Relaxed structures: Al2Te2ClBr

In Al2Te2ClBr, every Te atom was replaced by S or Se. Each began in the structure of Al2Te2ClBr, and the atoms and the lattice relaxed within its symmetry.

Al2Te2ClBr (Cm), relaxed in HSE06+D3 (VASP):
{"group": "Cm", "cell": {"a": 15.358, "b": 4.064, "c": 6.52, "beta": 92.08}, "sites": [["Al", "2a", 0.0068, 0, 0.021], ["Al", "2a", 0.3425, 0, 0.1136], ["Br", "2a", 0.1126, 0, 0.789], ["Cl", "2a", 0.2443, 0, 0.3301], ["Te", "2a", 0.0036, 0.5, 0.2812], ["Te", "2a", 0.3459, 0.5, 0.8535]]}

Al2Te2ClBr (Cm), relaxed in PBEsol+D3(BJ)-ATM (our DFT code):
{"group": "Cm", "cell": {"a": 14.535, "b": 3.992, "c": 6.037, "beta": 93.53}, "sites": [["Al", "2a", 0.0109, 0, 0.0352], ["Al", "2a", 0.3378, 0, 0.0989], ["Br", "2a", 0.1231, 0, 0.7885], ["Cl", "2a", 0.2344, 0, 0.3319], ["Te", "2a", 0.0035, 0.5, 0.3181], ["Te", "2a", 0.3461, 0.5, 0.8158]]}

Al2Te2ClBr (Cm), relaxed in BLYP+D3 (SIESTA):
{"group": "Cm", "cell": {"a": 15.287, "b": 4.139, "c": 6.209, "beta": 93.15}, "sites": [["Al", "2a", 0.0104, 0, 0.0295], ["Al", "2a", 0.3388, 0, 0.1052], ["Br", "2a", 0.1196, 0, 0.7868], ["Cl", "2a", 0.2372, 0, 0.3333], ["Te", "2a", 0.0026, 0.5, 0.3055], ["Te", "2a", 0.3472, 0.5, 0.8282]]}

Al2S2ClBr (Cm), relaxed in BLYP+D3 (SIESTA):
{"group": "Cm", "cell": {"a": 13.85, "b": 3.732, "c": 6.573, "beta": 117.44}, "sites": [["Al", "2a", 0.1508, 0.5, 0.4177], ["Al", "2a", 0.4971, 0.5, 0.0166], ["Br", "2a", 0.4425, 0.5, 0.6311], ["Cl", "2a", 0.2072, 0.5, 0.7814], ["S", "2a", 0.188, 0, 0.2521], ["S", "2a", 0.4586, 0, 0.1782]]}

Al2Se2ClBr (Cm), relaxed in rVV10 (VASP):
{"group": "Cm", "cell": {"a": 14.422, "b": 3.835, "c": 6.206, "beta": 96.66}, "sites": [["Al", "2a", 0.0087, 0, 0.0288], ["Al", "2a", 0.3403, 0, 0.1059], ["Br", "2a", 0.1126, 0, 0.7765], ["Cl", "2a", 0.2448, 0, 0.3425], ["Se", "2a", 0.0064, 0.5, 0.2764], ["Se", "2a", 0.3431, 0.5, 0.8585]]}

Al2Se2ClBr (Cm), relaxed in r2SCAN+D3(BJ) (our DFT code):
{"group": "Cm", "cell": {"a": 14.384, "b": 3.789, "c": 6.257, "beta": 95.79}, "sites": [["Al", "2a", 0.0075, 0, 0.0283], ["Al", "2a", 0.3418, 0, 0.1064], ["Br", "2a", 0.1113, 0, 0.7817], ["Cl", "2a", 0.2455, 0, 0.3371], ["Se", "2a", 0.0048, 0.5, 0.2686], ["Se", "2a", 0.3449, 0.5, 0.8664]]}

Al2Se2ClBr (Cm), relaxed in PBEsol+D3(BJ)-ATM (our DFT code):
{"group": "Cm", "cell": {"a": 13.737, "b": 3.748, "c": 6.075, "beta": 97.38}, "sites": [["Al", "2a", 0.1648, 0.5, 0.9085], ["Al", "2a", 0.4869, 0.5, 0.9576], ["Br", "2a", 0.3813, 0.5, 0.2157], ["Cl", "2a", 0.2613, 0.5, 0.6638], ["Se", "2a", 0.1545, 0, 0.155], ["Se", "2a", 0.4954, 0, 0.7109]]}

Al2Se2ClBr (Cm), relaxed in BLYP+D3 (SIESTA):
{"group": "Cm", "cell": {"a": 14.615, "b": 3.843, "c": 6.137, "beta": 95.65}, "sites": [["Al", "2a", 0.0101, 0, 0.0338], ["Al", "2a", 0.3393, 0, 0.101], ["Br", "2a", 0.1148, 0, 0.7792], ["Cl", "2a", 0.2418, 0, 0.3403], ["Se", "2a", 0.0018, 0.5, 0.2822], ["Se", "2a", 0.3481, 0.5, 0.8521]]}

Al2Se2ClBr (Cm), held on the lattice of Al2Te2ClBr, relaxed in HSE06+D3 (VASP):
{"group": "Cm", "cell": {"a": 15.345, "b": 4.064, "c": 6.532, "beta": 92.21}, "sites": [["Al", "2a", 0.1525, 0.5, 0.8855], ["Al", "2a", 0.498, 0.5, 0.9797], ["Br", "2a", 0.3955, 0.5, 0.2163], ["Cl", "2a", 0.2477, 0.5, 0.6653], ["Se", "2a", 0.0008, 0.5, 0.7627], ["Se", "2a", 0.1498, 0, 0.102]]}

Al2Se2ClBr (Cm), held on the lattice of Al2Te2ClBr, relaxed in rVV10 (VASP):
{"group": "Cm", "cell": {"a": 15.115, "b": 4.109, "c": 6.224, "beta": 93.0}, "sites": [["Al", "2a", 0.0056, 0, 0.0263], ["Al", "2a", 0.3436, 0, 0.1084], ["Br", "2a", 0.1127, 0, 0.7794], ["Cl", "2a", 0.2449, 0, 0.3388], ["Se", "2a", 0.3498, 0.5, 0.8759], ["Se", "2a", 0.4992, 0, 0.2596]]}

Al2Se2ClBr (Cm), held on the lattice of Al2Te2ClBr, relaxed in r2SCAN+D3(BJ) (our DFT code):
{"group": "Cm", "cell": {"a": 15.094, "b": 4.057, "c": 6.306, "beta": 92.29}, "sites": [["Al", "2a", 0.0041, 0, 0.0258], ["Al", "2a", 0.3453, 0, 0.1087], ["Br", "2a", 0.1104, 0, 0.7852], ["Cl", "2a", 0.2468, 0, 0.3337], ["Se", "2a", 0.3509, 0.5, 0.8849], ["Se", "2a", 0.4983, 0, 0.2502]]}

Al2Se2ClBr (Cm), held on the lattice of Al2Te2ClBr, relaxed in PBEsol+D3(BJ)-ATM (our DFT code):
{"group": "Cm", "cell": {"a": 14.537, "b": 3.992, "c": 6.037, "beta": 93.53}, "sites": [["Al", "2a", 0.007, 0, 0.0318], ["Al", "2a", 0.3419, 0, 0.102], ["Br", "2a", 0.1164, 0, 0.7816], ["Cl", "2a", 0.2416, 0, 0.3389], ["Se", "2a", 0.349, 0.5, 0.8645], ["Se", "2a", 0.4999, 0, 0.2697]]}

Al2Se2ClBr (Cm), held on the lattice of Al2Te2ClBr, relaxed in BLYP+D3 (SIESTA):
{"group": "Cm", "cell": {"a": 15.29, "b": 4.139, "c": 6.206, "beta": 93.1}, "sites": [["Al", "2a", 0.0066, 0, 0.0283], ["Al", "2a", 0.3427, 0, 0.106], ["Br", "2a", 0.1134, 0, 0.7804], ["Cl", "2a", 0.2439, 0, 0.3391], ["Se", "2a", 0.3511, 0.5, 0.8726], ["Se", "2a", 0.498, 0, 0.262]]}
